Relaxed structures: WMoTe4

Sheets with different numbers of (001) layers were taken from layered WMoTe4, stacked as in the bulk. Indices refer to the conventional cell of the ordered crystal (Pmn21). Each sheet stands free in vacuum, and its atoms and in-plane lattice relaxed.

A sheet of WMoTe4 (Pmn21), 3 layers, relaxed in PBE+D3(BJ):
18
Lattice="3.4712 0 0 0 6.2736 0 0 0 30.6101" pbc="T T F"
Te 1.736 0.472 6.45
Te 0 3.573 7.049
Mo 0 1.107 8.426
W 1.736 5.131 8.634
Te 1.736 2.669 9.965
Te 0 5.767 10.615
Te 0 2.704 13.217
Te 1.736 5.867 13.87
Mo 1.736 2.065 15.196
W 0 4.305 15.412
Te 0 0.503 16.741
Te 1.736 3.669 17.393
Te 1.736 0.439 19.996
Te 0 3.538 20.645
Mo 0 1.075 21.975
W 1.736 5.101 22.18
Te 1.736 2.636 23.561
Te 0 5.727 24.161
